Crystal record: Hf3ZrO8 (C2/c)

Hf3ZrO8 was derived from Hf3ZrO8 (Amm2; itself made from HfO2 by substitution) by rearranging the Zr and Hf atoms into a pattern of space group C2/c.

Method
Structure relaxed by PBEsol in the program VASP. Also run on that structure: the hybrid B3LYP (VASP) and SCAN (VASP). Relaxed separately: the machine-learned potential SevenNet-l3i5.

Computing times, on virtual CPUs of a shared server
Method | k-points | One run
PBEsol (VASP) | 4×4×4 | 2.5 min on 6 CPUs
SCAN (VASP) | 4×4×4 | 7.7 min on 8 CPUs
B3LYP (VASP) | 2×2×2 | 8.3 min on 12 CPUs
SevenNet-l3i5 | n/a | 1.4 s on 1 CPU
One run is the wall time to compute the 24-atom cell from scratch, at fixed geometry with those k-points, plus any analysis of its bands, orbitals and charges, which differs between methods.

Structure
{"space_group": "C2/c (No. 15)", "abc_angstrom": [10.072, 10.071, 7.194], "angles": [90, 134.37, 90], "sites": [["O", "8f", 0.2707, 0.125, 0.0462], ["O", "8f", 0.0259, 0.124, 0.5484], ["O", "8f", 0.2259, 0.1254, 0.451], ["O", "8f", 0.0245, 0.3738, 0.0468], ["Zr", "4e", 0, 0.5003, 0.25], ["Hf", "8f", 0.2509, 0.2502, 0.2513], ["Hf", "4e", 0, 0, 0.25]]}

Hf has 8 O at 2.05 to 2.37 Å; Zr has 8 O at 2.08 to 2.36 Å.

Properties
Property | Method and value
Band gap (eV) | PBEsol gives 4.34, B3LYP gives 6.37, SCAN gives 4.91
Formation energy (eV/atom) | PBEsol gives −3.617, SevenNet-l3i5 gives −3.451
Volume per atom (Å³) | PBEsol gives 10.87, SevenNet-l3i5 gives 11.38
Bulk modulus (GPa) | SevenNet-l3i5 gives 167
Harmonic-mean electron mass (m_e) | PBEsol gives 0.869

In PBEsol the gap is indirect; the valence edge is mainly O p; the conduction edge is mainly Zr d and Hf d.

Stability
At 0 K, SevenNet-l3i5 finds no imaginary vibration at the zone centre.